Relaxed structures: PtPdTe4

Biaxial strain was applied to PtPdTe4 in the (001) plane. Positive strain is tensile. Indices refer to the conventional cell of the ordered crystal (C2/m). The atoms and the rest of the lattice relaxed, so that the only stress is the imposed one.

PtPdTe4 (C2/m), -1.6% biaxial strain in the (001) plane, relaxed in PBEsol (VASP):
{"group": "C2/m", "cell": {"a": 12.176, "b": 3.973, "c": 7.065, "beta": 123.74}, "sites": [["Pd", "2d", 0, 0.5, 0.5], ["Pt", "2a", 0, 0, 0], ["Te", "4i", 0.1318, 0.5, 0.2953], ["Te", "4i", 0.1357, 0, 0.8008]]}

PtPdTe4 (C2/m), -0.8% biaxial strain in the (001) plane, relaxed in PBEsol (VASP):
{"group": "C2/m", "cell": {"a": 12.275, "b": 4.005, "c": 7.031, "beta": 124.04}, "sites": [["Pd", "2d", 0, 0.5, 0.5], ["Pt", "2a", 0, 0, 0], ["Te", "4i", 0.1313, 0.5, 0.2957], ["Te", "4i", 0.135, 0, 0.8011]]}

PtPdTe4 (C2/m), +0.8% biaxial strain in the (001) plane, relaxed in PBEsol (VASP):
{"group": "C2/m", "cell": {"a": 12.332, "b": 4.07, "c": 6.971, "beta": 123.72}, "sites": [["Pd", "2d", 0, 0.5, 0.5], ["Pt", "2a", 0, 0, 0], ["Te", "4i", 0.1302, 0.5, 0.9636], ["Te", "4i", 0.1334, 0, 0.465]]}

PtPdTe4 (C2/m), +1.6% biaxial strain in the (001) plane, relaxed in PBEsol (VASP):
{"group": "C2/m", "cell": {"a": 12.27, "b": 4.102, "c": 6.944, "beta": 122.95}, "sites": [["Pd", "2d", 0, 0.5, 0.5], ["Pt", "2a", 0, 0, 0], ["Te", "4i", 0.1296, 0.5, 0.9616], ["Te", "4i", 0.1325, 0, 0.4628]]}

PtPdTe4 (C2/m), +1.6% biaxial strain in the (001) plane, other dimensions held, relaxed in PBEsol (VASP):
{"group": "C2/m", "cell": {"a": 12.419, "b": 4.102, "c": 7.036, "beta": 123.75}, "sites": [["Pd", "2d", 0, 0.5, 0.5], ["Pt", "2a", 0, 0, 0], ["Te", "4i", 0.1282, 0.5, 0.9612], ["Te", "4i", 0.1313, 0, 0.4621]]}
